Relaxed structures: AgGaS2

In AgGaS2, one S atom in 16 was replaced by O or Ge. All runs used one cell of 32 atoms, in which the atoms and the lattice relaxed.

O substituting for S in AgGaS2 (I-42d), 1 in 16, relaxed in r2SCAN (VASP):
32
Lattice="5.6772 5.7703 0.0271 -5.6772 5.7703 -0.0271 5.7283 0 10.238" pbc="T T T"
Ga -2.806 2.947 0.056
Ag -0.055 5.835 0.112
S 1.601 4.326 1.348
S 1.568 10.123 1.322
S -1.797 7.217 1.356
S 4.115 7.276 1.367
Ag -0.046 8.587 2.541
Ga 2.885 5.781 2.572
Ga -3.008 5.793 2.686
Ag 0.202 2.755 2.778
O 1.438 0.875 3.836
S -1.422 4.572 3.805
S 1.438 7.004 3.836
S 4.299 4.572 3.866
Ag 2.675 2.755 4.893
Ga 5.885 5.793 4.986
Ga -0.008 5.781 5.1
Ag 2.923 8.587 5.13
S 4.44 1.505 6.332
S 1.276 4.326 6.324
S 4.674 7.217 6.315
S 6.986 4.353 6.377
Ga 5.683 2.947 7.615
Ag 2.932 5.835 7.56
Ga 5.779 8.661 7.689
Ag 8.571 5.81 7.752
S 1.446 7.459 8.851
S 4.303 4.174 8.955
S 4.303 9.857 8.955
S 7.159 7.459 9.058
Ag 5.711 0.039 10.185
Ga 8.503 2.891 10.248

O substituting for S in AgGaS2 (I-42d), 1 in 16, relaxed in PBEsol (VASP):
32
Lattice="5.5872 5.665 0.0236 -5.5872 5.665 -0.0236 5.6307 0 10.3239" pbc="T T T"
Ga -2.761 2.896 0.057
Ag -0.03 5.709 0.103
S 1.511 9.94 1.337
S 1.544 4.232 1.363
S -1.719 7.068 1.351
S 4.082 7.136 1.37
Ga 2.832 5.673 2.59
Ag -0.049 8.43 2.561
Ga -2.963 5.706 2.713
Ag 0.155 2.727 2.781
S -1.405 4.455 3.846
O 1.413 0.915 3.869
S 4.232 4.455 3.891
S 1.413 6.913 3.869
Ag 2.671 2.727 4.956
Ga 5.789 5.706 5.024
Ga -0.006 5.673 5.147
Ag 2.875 8.43 5.176
S 4.332 1.471 6.391
S 1.282 4.232 6.374
S 6.903 4.275 6.424
S 4.545 7.068 6.386
Ag 2.856 5.709 7.634
Ga 5.587 2.896 7.68
Ag 8.421 5.704 7.804
Ga 5.673 8.499 7.755
S 1.418 7.287 8.928
S 4.228 4.136 9.03
S 4.228 9.723 9.03
S 7.039 7.287 9.133
Ag 5.624 0.039 10.28
Ga 8.372 2.834 10.33

Ge substituting for S in AgGaS2 (I-42d), 1 in 16, relaxed in r2SCAN (VASP) (doubtful: two programs disagree under PBEsol):
32
Lattice="5.7042 5.7857 -0.1107 -5.7042 5.7857 0.1107 5.4959 0 10.3978" pbc="T T T"
Ag 5.631 5.763 -0.073
Ga 2.889 8.624 -0.041
S 1.705 4.394 1.167
S 1.65 10.048 1.223
S -1.597 7.172 1.287
S 4.125 7.235 1.361
Ag 0.033 3.124 2.555
Ga -2.948 5.82 2.627
Ga 2.829 5.774 2.614
Ag -0.026 8.717 2.605
Ge 1.348 1.431 3.913
S 4.235 4.523 3.874
S 1.348 6.954 3.913
S -1.539 4.523 3.952
Ga -0.133 5.774 5.212
Ga 5.644 5.82 5.199
Ag 2.722 8.717 5.221
Ag 2.663 3.124 5.272
S 4.275 1.449 6.354
S 6.75 4.263 6.492
S 4.293 7.172 6.539
S 0.991 4.394 6.659
Ag 8.473 5.763 7.678
Ga 5.511 2.838 7.756
Ga 5.512 8.628 7.783
Ag 2.712 5.808 7.949
S 7.01 7.391 9.008
S 4.096 4.02 9.112
S 4.096 9.837 9.112
S 1.182 7.391 9.216
Ag 5.48 5.808 10.275
Ga 2.68 8.628 10.441

Ge substituting for S in AgGaS2 (I-42d), 1 in 16, relaxed in PBEsol (VASP) (doubtful: two programs disagree under PBEsol):
32
Lattice="5.6314 5.6603 -0.0914 -5.6314 5.6603 0.0914 5.4632 0 10.5135" pbc="T T T"
Ag 5.603 5.612 -0.042
Ga 2.851 8.439 -0.035
S 1.674 4.283 1.207
S -1.532 6.999 1.279
S 1.605 9.82 1.274
S 4.112 7.06 1.353
Ag -0.036 3.099 2.517
Ag -0.042 8.5 2.617
Ga -2.922 5.726 2.66
Ga 2.809 5.653 2.655
S 4.217 4.402 3.915
Ge 1.345 1.528 3.954
S -1.528 4.402 3.993
S 1.345 6.853 3.954
Ga 5.612 5.726 5.248
Ga -0.119 5.653 5.253
Ag 2.732 8.5 5.291
Ag 2.725 3.099 5.391
S 4.209 1.399 6.464
S 6.716 4.16 6.542
S 4.222 6.999 6.629
S 1.015 4.283 6.701
Ag 8.349 5.612 7.767
Ga 5.47 2.778 7.852
Ga 5.455 8.429 7.885
Ag 2.663 5.646 8.002
S 6.95 7.198 9.118
S 4.076 3.984 9.211
S 4.076 9.678 9.211
S 1.203 7.198 9.304
Ag 5.49 5.646 10.42
Ga 2.698 8.429 10.536
